Zn2Cd2OTe3 (C2)

Zn2Cd2OTe3 was derived from Zn4STe3 (I-42m; itself made from ZnTe by substitution) by replacing 50% of the Zn by Cd in an ordered pattern, then replacing S by O.

How was it computed?
The geometry is from HSE06 (our DFT code, 420 eV cutoff) under symmetry constraints. Values from r2SCAN (our DFT code) and the machine-learned potential MACE-MPA-0 follow a separate relaxation.

Computing times, on virtual CPUs of a shared AMD EPYC server
Method | k-points | One run
HSE06 (our DFT code) | 3×3×3 | 2 min on 1 CPU
r2SCAN (our DFT code) | 6×6×6 | 3.5 min on 1 CPU
mBJ (VASP) | 6×6×6 | not given
r2SCAN0 (VASP) | 3×3×3 | not given
MACE-MPA-0 | n/a | under 1 s on 1 CPU
One run is the wall time to compute the 8-atom cell from scratch, at fixed geometry with those k-points, plus any analysis of its bands, orbitals and charges, which differs between methods. Semilocal runs correct the energies, forces and stresses of HSE06 (our DFT code) for a coarse k-mesh, and a single run's time leaves them out.

Spin-orbit coupling is left out of the properties listed below, though the crystal holds Te. The HSE06 k-mesh is coarse, which can put its gap about 0.05 eV off.

Where are the atoms?
The crystal is monoclinic (C2). Its primitive cell in extended XYZ format, in Å:
8
Lattice="-3.0138 2.9168 5.7371 3.0138 -3.0947 5.8264 3.0138 3.0947 -5.8264" pbc="T T T"
O 0.16 -0.089 5.782
Zn 1.245 -1.26 4.603
Zn 1.245 1.082 6.96
Cd 1.806 1.722 1.252
Cd -1.208 1.195 4.485
Te 5.851 0 0
Te 2.986 -0.201 2.899
Te -0.028 3.117 2.838

What is known of its stability?
At 0 K, HSE06 finds no imaginary vibration at the zone centre.

What does the calculation predict?
Property | HSE06 | r2SCAN | MACE-MPA-0
Band gap (eV) | 0.86 | 0.45 | n/a
Formation energy (eV/atom) | −0.674 | −0.677 | −0.635
Volume per atom (Å³) | 26.18 | 25.99 | 26.77
Bulk modulus (GPa) | n/a | n/a | 49
Harmonic-mean electron mass (m_e) | n/a | 0.074 | n/a

r2SCAN0 typically makes a semiconductor's gap 0.7 eV too wide. The hybrid r2SCAN0 in the program VASP disagrees on the band gap, giving 1.71 eV. Local-orbital PBEsol in the program GPAW disagrees on the band gap, giving 0.00 eV. TASK in the program GPAW has no result, as it didn't converge within the allowed steps.